Relaxed structures: TiPd9Al2

In TiPd9Al2, one Pd atom in 36 (site 3 of 4) was replaced by Li, Ag or Pt. All runs used one cell of 48 atoms, in which the atoms and the lattice relaxed.

TiPd9Al2 (P4/mmm), relaxed in r2SCAN:
{"group": "P4/mmm", "cell": {"a": 3.889, "c": 11.577}, "sites": [["Al", "2g", 0, 0, 0.3378], ["Pd", "1c", 0.5, 0.5, 0], ["Pd", "2e", 0, 0.5, 0.5], ["Pd", "2h", 0.5, 0.5, 0.3327], ["Pd", "4i", 0, 0.5, 0.1662], ["Ti", "1a", 0, 0, 0]]}

TiPd9Al2 (P4/mmm), relaxed in PBEsol:
{"group": "P4/mmm", "cell": {"a": 3.864, "c": 11.511}, "sites": [["Al", "2g", 0, 0, 0.3374], ["Pd", "1c", 0.5, 0.5, 0], ["Pd", "2e", 0, 0.5, 0.5], ["Pd", "2h", 0.5, 0.5, 0.3328], ["Pd", "4i", 0, 0.5, 0.166], ["Ti", "1a", 0, 0, 0]]}

TiPd9Al2 (P4/mmm), relaxed in HSE06:
{"group": "P4/mmm", "cell": {"a": 3.883, "c": 11.605}, "sites": [["Al", "2g", 0, 0, 0.3383], ["Pd", "1c", 0.5, 0.5, 0], ["Pd", "2e", 0, 0.5, 0.5], ["Pd", "2h", 0.5, 0.5, 0.3318], ["Pd", "4i", 0, 0.5, 0.1652], ["Ti", "1a", 0, 0, 0]]}

TiPd9Al2 (P4/mmm), relaxed in HISS:
{"group": "P4/mmm", "cell": {"a": 3.877, "c": 11.616}, "sites": [["Al", "2g", 0, 0, 0.3383], ["Pd", "1c", 0.5, 0.5, 0], ["Pd", "2e", 0, 0.5, 0.5], ["Pd", "2h", 0.5, 0.5, 0.3314], ["Pd", "4i", 0, 0.5, 0.1649], ["Ti", "1a", 0, 0, 0]]}

Li substituting for Pd (site 3 of 4) in TiPd9Al2 (P4/mmm), 1 in 36, relaxed in r2SCAN:
{"group": "I4mm", "cell": {"a": 7.804, "c": 22.921}, "sites": [["Al", "8c", 0.2428, 0.2428, 0.9188], ["Al", "8c", 0.2479, 0.2479, 0.5808], ["Li", "2a", 0, 0, 0.4158], ["Pd", "2a", 0, 0, 0.0837], ["Pd", "2a", 0, 0, 0.2516], ["Pd", "2a", 0, 0, 0.5819], ["Pd", "2a", 0, 0, 0.75], ["Pd", "2a", 0, 0, 0.9167], ["Pd", "4b", 0, 0.5, 0.0831], ["Pd", "4b", 0, 0.5, 0.2505], ["Pd", "4b", 0, 0.5, 0.4164], ["Pd", "8d", 0, 0.2468, 0.4963], ["Pd", "8d", 0, 0.2476, 0.3363], ["Pd", "8d", 0, 0.2498, 0.1669], ["Pd", "8d", 0, 0.25, 0.6669], ["Pd", "8d", 0, 0.2503, 0.8331], ["Pd", "8d", 0, 0.2507, 0.0006], ["Ti", "8c", 0.2488, 0.2488, 0.2503]]}

Li substituting for Pd (site 3 of 4) in TiPd9Al2 (P4/mmm), 1 in 36, relaxed in PBEsol:
{"group": "I4mm", "cell": {"a": 7.752, "c": 22.817}, "sites": [["Al", "8c", 0.2436, 0.2436, 0.9186], ["Al", "8c", 0.248, 0.248, 0.581], ["Li", "2a", 0, 0, 0.4158], ["Pd", "2a", 0, 0, 0.0836], ["Pd", "2a", 0, 0, 0.2515], ["Pd", "2a", 0, 0, 0.582], ["Pd", "2a", 0, 0, 0.75], ["Pd", "2a", 0, 0, 0.9168], ["Pd", "4b", 0, 0.5, 0.0831], ["Pd", "4b", 0, 0.5, 0.2504], ["Pd", "4b", 0, 0.5, 0.4164], ["Pd", "8d", 0, 0.247, 0.4967], ["Pd", "8d", 0, 0.2479, 0.3359], ["Pd", "8d", 0, 0.2498, 0.1669], ["Pd", "8d", 0, 0.25, 0.6671], ["Pd", "8d", 0, 0.2504, 0.833], ["Pd", "8d", 0, 0.2507, 0.0005], ["Ti", "8c", 0.2489, 0.2489, 0.2503]]}

Li substituting for Pd (site 3 of 4) in TiPd9Al2 (P4/mmm), 1 in 36, relaxed in HSE06:
{"group": "I4mm", "cell": {"a": 7.802, "c": 22.921}, "sites": [["Al", "8c", 0.2409, 0.2409, 0.9188], ["Al", "8c", 0.2483, 0.2483, 0.5806], ["Li", "2a", 0, 0, 0.4156], ["Pd", "2a", 0, 0, 0.0842], ["Pd", "2a", 0, 0, 0.252], ["Pd", "2a", 0, 0, 0.5819], ["Pd", "2a", 0, 0, 0.7498], ["Pd", "2a", 0, 0, 0.9164], ["Pd", "4b", 0, 0.5, 0.0835], ["Pd", "4b", 0, 0.5, 0.2506], ["Pd", "4b", 0, 0.5, 0.4159], ["Pd", "8d", 0, 0.247, 0.4958], ["Pd", "8d", 0, 0.2476, 0.3364], ["Pd", "8d", 0, 0.2495, 0.1677], ["Pd", "8d", 0, 0.25, 0.6671], ["Pd", "8d", 0, 0.2501, 0.8326], ["Pd", "8d", 0, 0.2505, 0.0006], ["Ti", "8c", 0.249, 0.249, 0.2502]]}

Li substituting for Pd (site 3 of 4) in TiPd9Al2 (P4/mmm), 1 in 36, relaxed in HISS:
{"group": "I4mm", "cell": {"a": 7.799, "c": 22.874}, "sites": [["Al", "8c", 0.24, 0.24, 0.9189], ["Al", "8c", 0.2484, 0.2484, 0.5804], ["Li", "2a", 0, 0, 0.4155], ["Pd", "2a", 0, 0, 0.0844], ["Pd", "2a", 0, 0, 0.2522], ["Pd", "2a", 0, 0, 0.5819], ["Pd", "2a", 0, 0, 0.7498], ["Pd", "2a", 0, 0, 0.9163], ["Pd", "4b", 0, 0.5, 0.0837], ["Pd", "4b", 0, 0.5, 0.2507], ["Pd", "4b", 0, 0.5, 0.4158], ["Pd", "8d", 0, 0.247, 0.4956], ["Pd", "8d", 0, 0.2475, 0.3365], ["Pd", "8d", 0, 0.2494, 0.168], ["Pd", "8d", 0, 0.25, 0.6672], ["Pd", "8d", 0, 0.2501, 0.8325], ["Pd", "8d", 0, 0.2505, 0.0006], ["Ti", "8c", 0.249, 0.249, 0.2502]]}

Ag substituting for Pd (site 3 of 4) in TiPd9Al2 (P4/mmm), 1 in 36, relaxed in r2SCAN:
{"group": "I4mm", "cell": {"a": 7.804, "c": 23.072}, "sites": [["Ag", "2a", 0, 0, 0.4163], ["Al", "8c", 0.2425, 0.2425, 0.9192], ["Al", "8c", 0.2489, 0.2489, 0.5813], ["Pd", "2a", 0, 0, 0.0837], ["Pd", "2a", 0, 0, 0.2504], ["Pd", "2a", 0, 0, 0.5831], ["Pd", "2a", 0, 0, 0.7498], ["Pd", "2a", 0, 0, 0.9165], ["Pd", "4b", 0, 0.5, 0.0837], ["Pd", "4b", 0, 0.5, 0.2498], ["Pd", "4b", 0, 0.5, 0.4164], ["Pd", "8d", 0, 0.2498, 0.1668], ["Pd", "8d", 0, 0.2499, 0.6669], ["Pd", "8d", 0, 0.25, 0.8329], ["Pd", "8d", 0, 0.25, 0.0005], ["Pd", "8d", 0, 0.2506, 0.4995], ["Pd", "8d", 0, 0.2509, 0.3332], ["Ti", "8c", 0.2495, 0.2495, 0.2498]]}

Ag substituting for Pd (site 3 of 4) in TiPd9Al2 (P4/mmm), 1 in 36, relaxed in PBEsol:
{"group": "I4mm", "cell": {"a": 7.75, "c": 22.965}, "sites": [["Ag", "2a", 0, 0, 0.4164], ["Al", "8c", 0.2435, 0.2435, 0.9189], ["Al", "8c", 0.2491, 0.2491, 0.5815], ["Pd", "2a", 0, 0, 0.0837], ["Pd", "2a", 0, 0, 0.2503], ["Pd", "2a", 0, 0, 0.5832], ["Pd", "2a", 0, 0, 0.7498], ["Pd", "2a", 0, 0, 0.9165], ["Pd", "4b", 0, 0.5, 0.0836], ["Pd", "4b", 0, 0.5, 0.2498], ["Pd", "4b", 0, 0.5, 0.4164], ["Pd", "8d", 0, 0.2499, 0.1669], ["Pd", "8d", 0, 0.2499, 0.667], ["Pd", "8d", 0, 0.25, 0.8328], ["Pd", "8d", 0, 0.25, 0.0005], ["Pd", "8d", 0, 0.2505, 0.4997], ["Pd", "8d", 0, 0.2508, 0.3331], ["Ti", "8c", 0.2495, 0.2495, 0.2498]]}

Ag substituting for Pd (site 3 of 4) in TiPd9Al2 (P4/mmm), 1 in 36, relaxed in HSE06:
{"group": "I4mm", "cell": {"a": 7.796, "c": 23.12}, "sites": [["Ag", "2a", 0, 0, 0.4159], ["Al", "8c", 0.241, 0.241, 0.9195], ["Al", "8c", 0.249, 0.249, 0.5811], ["Pd", "2a", 0, 0, 0.0842], ["Pd", "2a", 0, 0, 0.2506], ["Pd", "2a", 0, 0, 0.5833], ["Pd", "2a", 0, 0, 0.7498], ["Pd", "2a", 0, 0, 0.9161], ["Pd", "4b", 0, 0.5, 0.0841], ["Pd", "4b", 0, 0.5, 0.2498], ["Pd", "4b", 0, 0.5, 0.4159], ["Pd", "8d", 0, 0.2497, 0.1675], ["Pd", "8d", 0, 0.2498, 0.6672], ["Pd", "8d", 0, 0.2499, 0.8324], ["Pd", "8d", 0, 0.2499, 0.0005], ["Pd", "8d", 0, 0.2508, 0.4993], ["Pd", "8d", 0, 0.2511, 0.3329], ["Ti", "8c", 0.2495, 0.2495, 0.2497]]}

Ag substituting for Pd (site 3 of 4) in TiPd9Al2 (P4/mmm), 1 in 36, relaxed in HISS:
{"group": "I4mm", "cell": {"a": 7.79, "c": 23.093}, "sites": [["Ag", "2a", 0, 0, 0.4157], ["Al", "8c", 0.2402, 0.2402, 0.9196], ["Al", "8c", 0.249, 0.249, 0.581], ["Pd", "2a", 0, 0, 0.0843], ["Pd", "2a", 0, 0, 0.2507], ["Pd", "2a", 0, 0, 0.5833], ["Pd", "2a", 0, 0, 0.7498], ["Pd", "2a", 0, 0, 0.916], ["Pd", "4b", 0, 0.5, 0.0843], ["Pd", "4b", 0, 0.5, 0.2498], ["Pd", "4b", 0, 0.5, 0.4158], ["Pd", "8d", 0, 0.2496, 0.1677], ["Pd", "8d", 0, 0.2498, 0.6673], ["Pd", "8d", 0, 0.2499, 0.8323], ["Pd", "8d", 0, 0.2499, 0.0005], ["Pd", "8d", 0, 0.2508, 0.4991], ["Pd", "8d", 0, 0.2511, 0.3329], ["Ti", "8c", 0.2495, 0.2495, 0.2497]]}

Pt substituting for Pd (site 3 of 4) in TiPd9Al2 (P4/mmm), 1 in 36, relaxed in r2SCAN:
{"group": "I4mm", "cell": {"a": 7.775, "c": 23.177}, "sites": [["Al", "8c", 0.2487, 0.2487, 0.4189], ["Al", "8c", 0.2496, 0.2496, 0.0811], ["Pd", "2a", 0, 0, 0.0836], ["Pd", "2a", 0, 0, 0.2497], ["Pd", "2a", 0, 0, 0.5839], ["Pd", "2a", 0, 0, 0.7501], ["Pd", "2a", 0, 0, 0.9163], ["Pd", "4b", 0, 0.5, 0.0836], ["Pd", "4b", 0, 0.5, 0.25], ["Pd", "4b", 0, 0.5, 0.4164], ["Pd", "8d", 0, 0.2499, 0.9999], ["Pd", "8d", 0, 0.25, 0.3328], ["Pd", "8d", 0, 0.25, 0.6669], ["Pd", "8d", 0, 0.2501, 0.8332], ["Pd", "8d", 0, 0.2501, 0.1669], ["Pd", "8d", 0, 0.2502, 0.5004], ["Pt", "2a", 0, 0, 0.4165], ["Ti", "8c", 0.2496, 0.2496, 0.7499]]}

Pt substituting for Pd (site 3 of 4) in TiPd9Al2 (P4/mmm), 1 in 36, relaxed in PBEsol:
{"group": "I4mm", "cell": {"a": 7.728, "c": 23.039}, "sites": [["Al", "8c", 0.2495, 0.2495, 0.4187], ["Al", "8c", 0.2497, 0.2497, 0.0813], ["Pd", "2a", 0, 0, 0.0836], ["Pd", "2a", 0, 0, 0.2497], ["Pd", "2a", 0, 0, 0.5838], ["Pd", "2a", 0, 0, 0.7501], ["Pd", "2a", 0, 0, 0.9164], ["Pd", "4b", 0, 0.5, 0.0836], ["Pd", "4b", 0, 0.5, 0.25], ["Pd", "4b", 0, 0.5, 0.4165], ["Pd", "8d", 0, 0.2499, 0.9999], ["Pd", "8d", 0, 0.25, 0.3328], ["Pd", "8d", 0, 0.25, 0.667], ["Pd", "8d", 0, 0.25, 0.833], ["Pd", "8d", 0, 0.2501, 0.167], ["Pd", "8d", 0, 0.2502, 0.5003], ["Pt", "2a", 0, 0, 0.4166], ["Ti", "8c", 0.2497, 0.2497, 0.7499]]}

Pt substituting for Pd (site 3 of 4) in TiPd9Al2 (P4/mmm), 1 in 36, relaxed in HSE06:
{"group": "I4mm", "cell": {"a": 7.768, "c": 23.201}, "sites": [["Al", "8c", 0.2488, 0.2488, 0.4192], ["Al", "8c", 0.2496, 0.2496, 0.0808], ["Pd", "2a", 0, 0, 0.0841], ["Pd", "2a", 0, 0, 0.2498], ["Pd", "2a", 0, 0, 0.5842], ["Pd", "2a", 0, 0, 0.75], ["Pd", "2a", 0, 0, 0.9159], ["Pd", "4b", 0, 0.5, 0.084], ["Pd", "4b", 0, 0.5, 0.25], ["Pd", "4b", 0, 0.5, 0.416], ["Pd", "8d", 0, 0.2499, 0.6673], ["Pd", "8d", 0, 0.25, 0.5003], ["Pd", "8d", 0, 0.25, 0.3325], ["Pd", "8d", 0, 0.25, 0], ["Pd", "8d", 0, 0.25, 0.1675], ["Pd", "8d", 0, 0.2501, 0.8326], ["Pt", "2a", 0, 0, 0.416], ["Ti", "8c", 0.2494, 0.2494, 0.7499]]}

Pt substituting for Pd (site 3 of 4) in TiPd9Al2 (P4/mmm), 1 in 36, relaxed in HISS:
{"group": "I4mm", "cell": {"a": 7.756, "c": 23.206}, "sites": [["Al", "8c", 0.2482, 0.2482, 0.4193], ["Al", "8c", 0.2496, 0.2496, 0.0807], ["Pd", "2a", 0, 0, 0.0842], ["Pd", "2a", 0, 0, 0.2497], ["Pd", "2a", 0, 0, 0.5845], ["Pd", "2a", 0, 0, 0.7501], ["Pd", "2a", 0, 0, 0.9157], ["Pd", "4b", 0, 0.5, 0.0842], ["Pd", "4b", 0, 0.5, 0.25], ["Pd", "4b", 0, 0.5, 0.4159], ["Pd", "8d", 0, 0.2498, 0.5004], ["Pd", "8d", 0, 0.2498, 0.3323], ["Pd", "8d", 0, 0.2499, 0.6675], ["Pd", "8d", 0, 0.2501, 0.9999], ["Pd", "8d", 0, 0.2501, 0.1676], ["Pd", "8d", 0, 0.2501, 0.8325], ["Pt", "2a", 0, 0, 0.4158], ["Ti", "8c", 0.2495, 0.2495, 0.7499]]}
